Relaxed structures: CoAu3Cu2Sn6

In CoAu3Cu2Sn6, every Au atom was replaced by Ni, Pd or Ag. Each began in the structure of CoAu3Cu2Sn6, and the atoms and the lattice relaxed within its symmetry.

CoPd3Cu2Sn6 (P-3m1), held on the lattice of CoAu3Cu2Sn6, relaxed in PBEsol:
{"group": "P-3m1", "cell": {"a": 4.166, "c": 15.93}, "sites": [["Co", "1a", 0, 0, 0], ["Cu", "2c", 0, 0, 0.1571], ["Pd", "1b", 0, 0, 0.5], ["Pd", "2c", 0, 0, 0.3243], ["Sn", "2d", "1/3", "2/3", 0.0702], ["Sn", "2d", "1/3", "2/3", 0.4136], ["Sn", "2d", "1/3", "2/3", 0.7593]]}
